Relaxed structures: WCr3O8

Biaxial strain was applied to WCr3O8 in the (001) plane. Positive strain is tensile. Indices refer to the conventional cell of the ordered crystal (Cmmm). On the tetragonal axes of the simpler crystal in which Cr and W aren't told apart, (001) is of the type {001}. The atoms and the rest of the lattice relaxed, so that the only stress is the imposed one.

WCr3O8 (Cmmm), -1.6% biaxial strain in the (001) plane, spin-polarized, relaxed in PBEsol (VASP):
{"group": "Cmmm", "cell": {"a": 6.231, "b": 6.365, "c": 5.929}, "sites": [["Cr", "2b", 0, 0.5, 0], ["Cr", "4k", 0, 0, 0.2419], ["O", "4g", 0.1981, 0, 0], ["O", "4h", 0.1934, 0, 0.5], ["O", "8n", 0, 0.3019, 0.2561], ["W", "2c", 0, 0.5, 0.5]]}

WCr3O8 (Cmmm), -0.8% biaxial strain in the (001) plane, spin-polarized, relaxed in PBEsol (VASP):
{"group": "Cmmm", "cell": {"a": 6.281, "b": 6.417, "c": 5.888}, "sites": [["Cr", "2b", 0, 0.5, 0], ["Cr", "4k", 0, 0, 0.2423], ["O", "4g", 0.1984, 0, 0], ["O", "4h", 0.1945, 0, 0.5], ["O", "8n", 0, 0.3015, 0.2563], ["W", "2c", 0, 0.5, 0.5]]}

WCr3O8 (Cmmm), +0.8% biaxial strain in the (001) plane, spin-polarized, relaxed in PBEsol (VASP):
{"group": "Cmmm", "cell": {"a": 6.383, "b": 6.521, "c": 5.816}, "sites": [["Cr", "2b", 0, 0.5, 0], ["Cr", "4k", 0, 0, 0.2429], ["O", "4g", 0.1984, 0, 0], ["O", "4h", 0.1965, 0, 0.5], ["O", "8n", 0, 0.3012, 0.2563], ["W", "2c", 0, 0.5, 0.5]]}

WCr3O8 (Cmmm), +1.6% biaxial strain in the (001) plane, spin-polarized, relaxed in PBEsol (VASP):
{"group": "Cmmm", "cell": {"a": 6.433, "b": 6.572, "c": 5.783}, "sites": [["Cr", "2b", 0, 0.5, 0], ["Cr", "4k", 0, 0, 0.2432], ["O", "4g", 0.1983, 0, 0], ["O", "4h", 0.1974, 0, 0.5], ["O", "8n", 0, 0.3013, 0.2563], ["W", "2c", 0, 0.5, 0.5]]}

WCr3O8 (Cmmm), +1.6% biaxial strain in the (001) plane, other dimensions held, spin-polarized, relaxed in PBEsol (VASP):
{"group": "Cmmm", "cell": {"a": 6.433, "b": 6.572, "c": 5.851}, "sites": [["Cr", "2b", 0, 0.5, 0], ["Cr", "4k", 0, 0, 0.2432], ["O", "4g", 0.1975, 0, 0], ["O", "4h", 0.197, 0, 0.5], ["O", "8n", 0, 0.3024, 0.2573], ["W", "2c", 0, 0.5, 0.5]]}
